Relaxed structures: Mn6SnBi

Biaxial strain was applied to Mn6SnBi in the (11-20) plane. Positive strain is tensile. The atoms and the rest of the lattice relaxed, so that the only stress is the imposed one.

Mn6SnBi (P-6m2), -1% biaxial strain in the (11-20) plane, spin-polarized, relaxed in PBE:
{"group": "Amm2", "cell": {"a": 4.29, "b": 5.583, "c": 9.493}, "sites": [["Bi", "2a", 0, 0, 0.6647], ["Mn", "2a", 0, 0, 0.1511], ["Mn", "2b", 0.5, 0, 0.854], ["Mn", "4d", 0, 0.2226, 0.9245], ["Mn", "4e", 0.5, 0.215, 0.073], ["Sn", "2b", 0.5, 0, 0.3351]]}

Mn6SnBi (P-6m2), -2% biaxial strain in the (11-20) plane, spin-polarized, relaxed in PBE:
{"group": "Amm2", "cell": {"a": 4.246, "b": 5.634, "c": 9.397}, "sites": [["Bi", "2a", 0, 0, 0.6629], ["Mn", "2a", 0, 0, 0.1515], ["Mn", "2b", 0.5, 0, 0.8534], ["Mn", "4d", 0, 0.2209, 0.9238], ["Mn", "4e", 0.5, 0.2138, 0.074], ["Sn", "2b", 0.5, 0, 0.3367]]}

Mn6SnBi (P-6m2), -3% biaxial strain in the (11-20) plane, spin-polarized, relaxed in PBE:
{"group": "Amm2", "cell": {"a": 4.203, "b": 5.692, "c": 9.301}, "sites": [["Bi", "2a", 0, 0, 0.6612], ["Mn", "2a", 0, 0, 0.1513], ["Mn", "2b", 0.5, 0, 0.8534], ["Mn", "4d", 0, 0.2196, 0.9229], ["Mn", "4e", 0.5, 0.2129, 0.075], ["Sn", "2b", 0.5, 0, 0.3383]]}

Mn6SnBi (P-6m2), -3% biaxial strain in the (11-20) plane, other dimensions held, spin-polarized, relaxed in PBE:
{"group": "Amm2", "cell": {"a": 4.203, "b": 5.536, "c": 9.301}, "sites": [["Bi", "2a", 0, 0, 0.6638], ["Mn", "2a", 0, 0, 0.1518], ["Mn", "2b", 0.5, 0, 0.8526], ["Mn", "4d", 0, 0.2243, 0.9232], ["Mn", "4e", 0.5, 0.218, 0.0748], ["Sn", "2b", 0.5, 0, 0.3359]]}
